Relaxed structures: RuSb2

The amount of Fe in strained RuSb2 was varied, by putting it in place of one Ru atom in cells of 24 and 12 atoms. In each cell the atoms and the lattice normal to the strained plane relaxed.

Fe substituting for Ru in RuSb2 (Pnnm), under -2.4% of biaxial strain in the (001) plane, 12.5% Fe, spin-polarized, relaxed in PBE (VASP):
{"group": "C2/m", "cell": {"a": 11.748, "b": 13.095, "c": 8.821, "beta": 131.75}, "sites": [["Fe", "2a", 0, 0, 0], ["Ru", "2b", 0, 0.5, 0], ["Ru", "4g", 0, 0.2542, 0], ["Ru", "4h", 0, 0.1239, 0.5], ["Ru", "4h", 0, 0.3757, 0.5], ["Sb", "4i", 0.2293, 0, 0.6405], ["Sb", "4i", 0.2339, 0.5, 0.6507], ["Sb", "8j", 0.0828, 0.1223, 0.8592], ["Sb", "8j", 0.0887, 0.3757, 0.8594], ["Sb", "8j", 0.2286, 0.2495, 0.642]]}

Fe substituting for Ru in RuSb2 (Pnnm), under -2.4% of biaxial strain in the (001) plane, 25% Fe, relaxed in PBE (VASP):
{"group": "C2/m", "cell": {"a": 11.748, "b": 6.488, "c": 6.581, "beta": 90.0}, "sites": [["Fe", "2a", 0, 0, 0], ["Ru", "2b", 0, 0.5, 0], ["Ru", "4f", 0.25, 0.25, 0.5], ["Sb", "4i", 0.0904, 0, 0.3506], ["Sb", "4i", 0.0914, 0.5, 0.3581], ["Sb", "8j", 0.1558, 0.2449, 0.8595]]}
